Computed properties of GeCrF6 (R-3)

This crystal was built from GeWF6 (R-3) by replacing W by Cr.

How was it computed?
We optimised the atoms and lattice with plane-wave PBEsol in our DFT code, keeping the symmetry.

Computing times, on virtual CPUs of a shared AMD EPYC server
Method | k-points | One run
PBEsol (our DFT code) | 9×9×9 | 61 s on 1 CPU
r2SCAN (VASP) | 9×9×9 | not given
HSE06 (VASP) | 5×5×5 | not given
PBEsol+DMFT (w2dynamics) | 8×8×8 | not given
One run is the wall time to compute the 8-atom cell from scratch, at fixed geometry with those k-points, plus any analysis of its bands, orbitals and charges, which differs between methods. DMFT's k-points and times are for primitive cells, which can have fewer atoms, and one run covers its bands and all the iterations of its loop.

A machine-learned potential finds that this structure, once disturbed, distorts and gains at least 11 meV per atom. PBEsol often misses the gap of magnetic compounds like this one. The density of states is a broadened average over interpolated bands, and can be 20% or more from the value at the Fermi level itself. Bulk GeCrF6 was computed with parallel spins. At its relaxed geometry under PBEsol, the lower of two antiparallel starts ends within 15 meV per magnetic atom, so the true order is left open.

Where are the atoms?
data_GeCrF6
_symmetry_space_group_name_H-M 'R-3'
_symmetry_Int_Tables_number 148
_cell_length_a 5.282
_cell_length_b 5.282
_cell_length_c 13.396
_cell_angle_alpha 90
_cell_angle_beta 90
_cell_angle_gamma 120
loop_
_atom_site_label
_atom_site_fract_x
_atom_site_fract_y
_atom_site_fract_z
F1 0.2368 0.3173 0.0795
Ge1 0 0 0
Cr1 0 0 0.5

What is known of its stability?
At 0 K, PBEsol finds no imaginary vibration at the zone centre.

What does the calculation predict?
Property | PBEsol
Formation energy (eV/atom) | −2.338
Spin moment per atom (μB) | 0.50
Volume per atom (Å³) | 13.49
Bulk modulus (GPa) | 19
Density of states at E_F (states/eV per atom) | 0.30
Shear modulus (GPa) | 18
Debye temperature from elasticity (K) | 302

It has no band gap in PBEsol, and the states at the Fermi level are mainly Cr d. The hybrid HSE06 in our DFT code has no result, as its electronic state failed the program's own checks. The machine-learned potential MACE-MPA-0 has no result, as it relaxes the parent to another structure. Dynamical mean-field theory (PBEsol+DMFT in w2dynamics; U = 5.7 eV and J = 0.7 eV on Cr d; a static U of 12 eV on F p) describes the paramagnet at 600 K. Such results depend on U and J, and a gap is typically 0.6 eV off. The paramagnet is an insulator, whose states are 85% Cr d just below the gap and 43% just above. It has a gap of about 1.8 eV and unscreened d moments of up to 3.9 μB.